Ca4PbSeI2 (P2/m)

Ca4PbSeI2 was derived from Ba4PbSeI2 (P2/m) by replacing Ba by Ca.

Method
Structure relaxed by r2SCAN in the program VASP. Also run on that structure: the hybrid HSE06 (VASP). Relaxed separately: PBEsol (VASP) and the machine-learned potential SevenNet-0.

Computing times, on virtual CPUs of a shared Intel Xeon server
Method | k-points | One run
r2SCAN (VASP) | 5×8×5 | not given
r2SCAN (GPAW) | 5×8×5 | 12 min on 8 CPUs
PBEsol (VASP) | 5×8×5 | not given
rSCAN (VASP) | 5×8×5 | not given
MS1 (VASP) | 5×8×5 | not given
HSE06 (VASP) | 3×4×3 | not given
SevenNet-0 | n/a | under 1 s on 1 CPU
One run is the wall time to compute the 8-atom cell from scratch, at fixed geometry with those k-points, plus any analysis of its bands, orbitals and charges, which differs between methods.

Spin-orbit coupling is left out of the properties listed below, though the crystal holds I and Pb. The formation energy's elemental references include the I2 molecule. The density of states is a broadened average over interpolated bands, and can be 20% or more from the value at the Fermi level itself.

Structure
The crystal is monoclinic (P2/m). Its primitive cell in POSCAR format:
Ca4PbSeI2
1.0
7.781 0 -0.0373
0 4.5658 0
-2.5773 0 7.5785
Se I Ca Pb
1 2 4 1
Direct
0.5 0.5 0
0 0.5 0.5
0.5 0 0.5
0.2634 0 0.7992
0.7366 0 0.2008
0.2314 0.5 0.2042
0.7686 0.5 0.7958
0 0 0

Stability
At 0 K, SevenNet-0 finds no imaginary vibration in a supercell of 16 atoms.

Properties
Property | Method and value
Band gap (eV) | r2SCAN gives 0.19, HSE06 gives 0.45, PBEsol gives 0.00
Formation energy (eV/atom) | r2SCAN gives −1.508, PBEsol gives −1.325, SevenNet-0 gives −1.282
Volume per atom (Å³) | r2SCAN gives 33.60, PBEsol gives 31.80, SevenNet-0 gives 32.95
Bulk modulus (GPa) | SevenNet-0 gives 26
Density of states at E_F (states/eV per atom) | PBEsol gives 0.20

The r2SCAN gap is so narrow that the bands may be crossed or inverted.